Relaxed structures: Ti6Pt7Al16

In Ti6Pt7Al16, one Pt atom in 7 (site 1 of 2) was replaced by Co or Pd. All runs used one cell of 29 atoms, in which the atoms and the lattice relaxed.

Ti6Pt7Al16 (Fm-3m), relaxed in LDA (VASP):
{"group": "Fm-3m", "cell": {"a": 12.06}, "sites": [["Al", "32f", 0.1203, 0.1203, 0.1203], ["Al", "32f", 0.1592, 0.1592, 0.3408], ["Pt", "4a", 0, 0, 0], ["Pt", "24d", 0, 0.25, 0.25], ["Ti", "24e", 0, 0, 0.3273]]}

Ti6Pt7Al16 (Fm-3m), relaxed in TM (VASP):
{"group": "Fm-3m", "cell": {"a": 12.107}, "sites": [["Al", "32f", 0.1203, 0.1203, 0.1203], ["Al", "32f", 0.161, 0.161, 0.339], ["Pt", "4a", 0, 0, 0], ["Pt", "24d", 0, 0.25, 0.25], ["Ti", "24e", 0, 0, 0.3224]]}

Ti6Pt7Al16 (Fm-3m), relaxed in rev-vdW-DF2 (CP2K):
{"group": "Fm-3m", "cell": {"a": 12.207}, "sites": [["Al", "32f", 0.1203, 0.1203, 0.1203], ["Al", "32f", 0.1591, 0.1591, 0.3409], ["Pt", "4a", 0, 0, 0], ["Pt", "24d", 0, 0.25, 0.25], ["Ti", "24e", 0, 0, 0.3274]]}

Co substituting for Pt (site 1 of 2) in Ti6Pt7Al16 (Fm-3m), 1 in 7, relaxed in r2SCAN (our DFT code):
{"group": "Fm-3m", "cell": {"a": 12.08}, "sites": [["Al", "32f", 0.1159, 0.1159, 0.1159], ["Al", "32f", 0.1619, 0.1619, 0.3381], ["Co", "4a", 0, 0, 0], ["Pt", "24d", 0, 0.25, 0.25], ["Ti", "24e", 0, 0, 0.3241]]}

Co substituting for Pt (site 1 of 2) in Ti6Pt7Al16 (Fm-3m), 1 in 7, relaxed in PBEsol (our DFT code):
{"group": "Fm-3m", "cell": {"a": 12.056}, "sites": [["Al", "32f", 0.116, 0.116, 0.116], ["Al", "32f", 0.1608, 0.1608, 0.3392], ["Co", "4a", 0, 0, 0], ["Pt", "24d", 0, 0.25, 0.25], ["Ti", "24e", 0, 0, 0.3243]]}

Co substituting for Pt (site 1 of 2) in Ti6Pt7Al16 (Fm-3m), 1 in 7, relaxed in LDA (VASP):
{"group": "Fm-3m", "cell": {"a": 11.981}, "sites": [["Al", "32f", 0.1159, 0.1159, 0.1159], ["Al", "32f", 0.1604, 0.1604, 0.3396], ["Co", "4a", 0, 0, 0], ["Pt", "24d", 0, 0.25, 0.25], ["Ti", "24e", 0, 0, 0.3249]]}

Co substituting for Pt (site 1 of 2) in Ti6Pt7Al16 (Fm-3m), 1 in 7, relaxed in TM (VASP):
{"group": "Fm-3m", "cell": {"a": 12.035}, "sites": [["Al", "32f", 0.1161, 0.1161, 0.1161], ["Al", "32f", 0.1619, 0.1619, 0.3381], ["Co", "4a", 0, 0, 0], ["Pt", "24d", 0, 0.25, 0.25], ["Ti", "24e", 0, 0, 0.3205]]}

Co substituting for Pt (site 1 of 2) in Ti6Pt7Al16 (Fm-3m), 1 in 7, relaxed in HSE06 (our DFT code):
{"group": "Fm-3m", "cell": {"a": 12.066}, "sites": [["Al", "32f", 0.1157, 0.1157, 0.1157], ["Al", "32f", 0.1611, 0.1611, 0.3389], ["Co", "4a", 0, 0, 0], ["Pt", "24d", 0, 0.25, 0.25], ["Ti", "24e", 0, 0, 0.3268]]}

Pd substituting for Pt (site 1 of 2) in Ti6Pt7Al16 (Fm-3m), 1 in 7, relaxed in r2SCAN (our DFT code):
{"group": "Fm-3m", "cell": {"a": 12.154}, "sites": [["Al", "32f", 0.12, 0.12, 0.12], ["Al", "32f", 0.1612, 0.1612, 0.3388], ["Pd", "4a", 0, 0, 0], ["Pt", "24d", 0, 0.25, 0.25], ["Ti", "24e", 0, 0, 0.3264]]}

Pd substituting for Pt (site 1 of 2) in Ti6Pt7Al16 (Fm-3m), 1 in 7, relaxed in PBEsol (our DFT code):
{"group": "Fm-3m", "cell": {"a": 12.127}, "sites": [["Al", "32f", 0.12, 0.12, 0.12], ["Al", "32f", 0.1599, 0.1599, 0.3401], ["Pd", "4a", 0, 0, 0], ["Pt", "24d", 0, 0.25, 0.25], ["Ti", "24e", 0, 0, 0.3262]]}

Pd substituting for Pt (site 1 of 2) in Ti6Pt7Al16 (Fm-3m), 1 in 7, relaxed in LDA (VASP):
{"group": "Fm-3m", "cell": {"a": 12.053}, "sites": [["Al", "32f", 0.12, 0.12, 0.12], ["Al", "32f", 0.1594, 0.1594, 0.3406], ["Pd", "4a", 0, 0, 0], ["Pt", "24d", 0, 0.25, 0.25], ["Ti", "24e", 0, 0, 0.327]]}

Pd substituting for Pt (site 1 of 2) in Ti6Pt7Al16 (Fm-3m), 1 in 7, relaxed in TM (VASP):
{"group": "Fm-3m", "cell": {"a": 12.104}, "sites": [["Al", "32f", 0.1202, 0.1202, 0.1202], ["Al", "32f", 0.1611, 0.1611, 0.3389], ["Pd", "4a", 0, 0, 0], ["Pt", "24d", 0, 0.25, 0.25], ["Ti", "24e", 0, 0, 0.3219]]}

Pd substituting for Pt (site 1 of 2) in Ti6Pt7Al16 (Fm-3m), 1 in 7, relaxed in HSE06 (our DFT code):
{"group": "Fm-3m", "cell": {"a": 12.143}, "sites": [["Al", "32f", 0.12, 0.12, 0.12], ["Al", "32f", 0.1603, 0.1603, 0.3397], ["Pd", "4a", 0, 0, 0], ["Pt", "24d", 0, 0.25, 0.25], ["Ti", "24e", 0, 0, 0.329]]}

Pd substituting for Pt (site 1 of 2) in Ti6Pt7Al16 (Fm-3m), 1 in 7, relaxed in rev-vdW-DF2 (CP2K):
{"group": "Fm-3m", "cell": {"a": 12.203}, "sites": [["Al", "32f", 0.1202, 0.1202, 0.1202], ["Al", "32f", 0.1593, 0.1593, 0.3407], ["Pd", "4a", 0, 0, 0], ["Pt", "24d", 0, 0.25, 0.25], ["Ti", "24e", 0, 0, 0.3271]]}
